Relaxed structures: TaCo3

Biaxial strain was applied to TaCo3 in the (0001) plane. Positive strain is tensile. The atoms and the rest of the lattice relaxed, so that the only stress is the imposed one.

TaCo3 (R-3m), -1.2% biaxial strain in the (0001) plane, relaxed in PBEsol (VASP):
{"group": "R-3m", "cell": {"a": 5.028, "c": 18.641}, "sites": [["Co", "9e", 0, 0.5, 0], ["Co", "18h", 0.0178, 0.5089, 0.2233], ["Ta", "3a", 0, 0, 0], ["Ta", "6c", 0, 0, 0.2187]]}

TaCo3 (R-3m), +1.2% biaxial strain in the (0001) plane, relaxed in PBEsol (VASP):
{"group": "R-3m", "cell": {"a": 5.151, "c": 18.359}, "sites": [["Co", "9e", 0, 0.5, 0], ["Co", "18h", 0.0202, 0.5101, 0.2232], ["Ta", "3a", 0, 0, 0], ["Ta", "6c", 0, 0, 0.2184]]}

TaCo3 (R-3m), +2.4% biaxial strain in the (0001) plane, relaxed in PBEsol (VASP):
{"group": "R-3m", "cell": {"a": 5.212, "c": 18.219}, "sites": [["Co", "9e", 0, 0.5, 0], ["Co", "18h", 0.0215, 0.5107, 0.2232], ["Ta", "3a", 0, 0, 0], ["Ta", "6c", 0, 0, 0.2182]]}

TaCo3 (R-3m), +2.4% biaxial strain in the (0001) plane, other dimensions held, relaxed in PBEsol (VASP):
{"group": "R-3m", "cell": {"a": 5.212, "c": 18.501}, "sites": [["Co", "9e", 0, 0.5, 0], ["Co", "18h", 0.0208, 0.5104, 0.2232], ["Ta", "3a", 0, 0, 0], ["Ta", "6c", 0, 0, 0.2183]]}
